Relaxed structures: TaNb3N4

Biaxial strain was applied to TaNb3N4 in the (10-10) plane. Positive strain is tensile. The atoms and the rest of the lattice relaxed, so that the only stress is the imposed one.

TaNb3N4 (P-6m2), +0.5% biaxial strain in the (10-10) plane, relaxed in PBEsol (VASP):
{"group": "Amm2", "cell": {"a": 11.096, "b": 2.97, "c": 5.101}, "sites": [["N", "4c", 0.1249, 0, 0], ["N", "4c", 0.3754, 0, 0], ["Nb", "2a", 0, 0, 0.6662], ["Nb", "4c", 0.2493, 0, 0.3338], ["Ta", "2b", 0.5, 0, 0.6663]]}

TaNb3N4 (P-6m2), +1% biaxial strain in the (10-10) plane, relaxed in PBEsol (VASP):
{"group": "Amm2", "cell": {"a": 11.151, "b": 2.984, "c": 5.085}, "sites": [["N", "4c", 0.1249, 0, 0.9999], ["N", "4c", 0.3754, 0, 0.0001], ["Nb", "2a", 0, 0, 0.6658], ["Nb", "4c", 0.2493, 0, 0.3341], ["Ta", "2b", 0.5, 0, 0.6659]]}

TaNb3N4 (P-6m2), +1.5% biaxial strain in the (10-10) plane, relaxed in PBEsol (VASP):
{"group": "Amm2", "cell": {"a": 11.206, "b": 2.999, "c": 5.069}, "sites": [["N", "4c", 0.1249, 0, 0.0001], ["N", "4c", 0.3755, 0, 0.9999], ["Nb", "2a", 0, 0, 0.3346], ["Nb", "4c", 0.2493, 0, 0.6656], ["Ta", "2b", 0.5, 0, 0.3343]]}

TaNb3N4 (P-6m2), +1.5% biaxial strain in the (10-10) plane, other dimensions held, relaxed in PBEsol (VASP):
{"group": "Amm2", "cell": {"a": 11.206, "b": 2.999, "c": 5.118}, "sites": [["N", "4c", 0.1249, 0, 0.0001], ["N", "4c", 0.3755, 0, 0.9999], ["Nb", "2a", 0, 0, 0.334], ["Nb", "4c", 0.2493, 0, 0.6661], ["Ta", "2b", 0.5, 0, 0.3338]]}
